Relaxed structures: Mg4In5Ga

Films of Mg4In5Ga were cut with (110) or (101) faces. Each has the bulk's composition, and bare surfaces. Indices refer to the conventional cell of the ordered crystal (P4/mmm). On the tetragonal axes of the simpler crystal in which Mg and Ga aren't told apart, (110) is of the type {110} and (101) is of the type {501}. The in-plane lattice was held at the bulk's, and all atoms relaxed.

The (110) surface of Mg4In5Ga (P4/mmm), 9.1 Å film, relaxed in r2SCAN:
40
Lattice="21.6915 0 0 0 4.559 0 0 0 19.8616" pbc="T T F"
In 8.9 0 6.348
In 12.792 0 6.348
In 0 0 6.449
In 4.415 0 6.411
In 17.276 0 6.411
Mg 2.209 2.28 6.527
Mg 6.624 2.28 6.519
Mg 15.068 2.28 6.519
Mg 19.482 2.28 6.527
Ga 10.846 2.28 6.594
In 0 2.28 8.744
In 4.4 2.28 8.747
In 17.291 2.28 8.747
Mg 2.211 0 8.793
Mg 6.581 0 8.785
Ga 10.846 0 8.813
Mg 15.11 0 8.785
Mg 19.481 0 8.793
In 8.778 2.28 8.773
In 12.914 2.28 8.773
Ga 10.846 2.28 11.049
In 0 0 11.118
In 4.4 0 11.114
In 8.778 0 11.088
In 12.914 0 11.088
In 17.291 0 11.114
Mg 2.211 2.28 11.069
Mg 6.581 2.28 11.077
Mg 15.11 2.28 11.077
Mg 19.481 2.28 11.069
Mg 2.209 0 13.335
Mg 6.624 0 13.342
Ga 10.846 0 13.268
Mg 15.068 0 13.342
Mg 19.482 0 13.335
In 0 2.28 13.413
In 4.415 2.28 13.45
In 8.9 2.28 13.514
In 12.792 2.28 13.514
In 17.276 2.28 13.45

The (110) surface of Mg4In5Ga (P4/mmm), 9.1 Å film, relaxed in PBEsol:
40
Lattice="21.5735 0 0 0 4.5449 0 0 0 19.8616" pbc="T T F"
In 4.395 0 6.441
In 8.855 0 6.371
In 12.719 0 6.371
In 17.179 0 6.441
In 0 0 6.471
Mg 2.199 2.272 6.511
Mg 6.601 2.272 6.492
Mg 14.972 2.272 6.492
Mg 19.374 2.272 6.511
Ga 10.787 2.272 6.607
Mg 2.2 0 8.8
Mg 6.558 0 8.781
Ga 10.787 0 8.823
Mg 15.015 0 8.781
Mg 19.374 0 8.8
In 0 2.272 8.768
In 4.383 2.272 8.765
In 8.727 2.272 8.775
In 12.846 2.272 8.775
In 17.191 2.272 8.765
Ga 10.787 2.272 11.038
In 0 0 11.094
In 4.383 0 11.097
In 8.727 0 11.086
In 12.846 0 11.086
In 17.191 0 11.097
Mg 2.2 2.272 11.062
Mg 6.558 2.272 11.081
Mg 15.015 2.272 11.081
Mg 19.374 2.272 11.062
Ga 10.787 0 13.255
Mg 2.199 0 13.351
Mg 6.601 0 13.369
Mg 14.972 0 13.369
Mg 19.374 0 13.351
In 0 2.272 13.391
In 4.395 2.272 13.42
In 17.179 2.272 13.42
In 8.855 2.272 13.491
In 12.719 2.272 13.491

The (101) surface of Mg4In5Ga (P4/mmm), 12.8 Å film, relaxed in r2SCAN:
40
Lattice="21.9296 0 0 0 3.2237 0 0 0 25.1545" pbc="T T F"
Mg 1.305 0 6.381
Mg 5.682 0 6.465
In 12.312 1.612 7.447
In 16.75 1.612 7.606
In 3.474 1.612 7.803
In 21.113 1.612 7.785
In 7.794 1.612 7.97
Ga 10.134 0 8.615
Mg 14.501 0 8.959
Mg 18.886 0 9.163
Mg 1.316 0 9.543
Mg 5.515 0 9.605
In 12.363 1.612 10.616
In 16.638 1.612 10.777
In 20.991 1.612 10.989
In 3.393 1.612 11.168
In 7.627 1.612 11.182
Ga 10.019 0 11.282
Mg 14.43 0 12.307
Mg 18.765 0 12.425
Mg 1.193 0 12.729
Mg 5.528 0 12.847
Ga 9.939 0 13.872
In 12.331 1.612 13.973
In 16.565 1.612 13.986
In 20.896 1.612 14.165
In 3.32 1.612 14.377
In 7.595 1.612 14.538
Mg 14.443 0 15.55
Mg 18.642 0 15.611
Mg 1.072 0 15.991
Mg 5.456 0 16.196
Ga 9.824 0 16.54
In 12.164 1.612 17.184
In 16.484 1.612 17.351
In 20.774 1.612 17.369
In 3.208 1.612 17.549
In 7.646 1.612 17.708
Mg 14.275 0 18.69
Mg 18.653 0 18.773

The (101) surface of Mg4In5Ga (P4/mmm), 12.8 Å film, relaxed in PBEsol:
40
Lattice="21.8115 0 0 0 3.2137 0 0 0 25.1545" pbc="T T F"
Mg 1.688 0 6.465
Mg 6 0 6.858
In 12.471 1.607 7.161
In 17.009 1.607 7.386
In 21.256 1.607 7.711
In 3.725 1.607 8.081
Ga 10.443 0 8.561
In 8.034 1.607 8.553
Mg 14.703 0 8.682
Mg 19.016 0 9.078
Mg 1.451 0 9.621
Mg 5.691 0 9.982
In 12.467 1.607 10.281
In 16.73 1.607 10.559
In 20.983 1.607 10.956
Ga 10.074 0 11.238
In 3.434 1.607 11.349
In 7.683 1.607 11.746
Mg 14.483 0 11.992
Mg 18.705 0 12.336
Mg 1.146 0 12.818
Mg 5.367 0 13.163
In 12.167 1.607 13.409
In 16.417 1.607 13.806
Ga 9.776 0 13.917
In 20.679 1.607 14.198
In 3.12 1.607 14.596
In 7.383 1.607 14.873
Mg 14.159 0 15.172
Mg 18.4 0 15.533
Mg 0.835 0 16.076
Mg 5.147 0 16.473
Ga 9.407 0 16.594
In 11.817 1.607 16.601
In 16.126 1.607 17.074
In 20.406 1.607 17.443
In 2.842 1.607 17.768
In 7.379 1.607 17.994
Mg 13.85 0 18.296
Mg 18.162 0 18.689
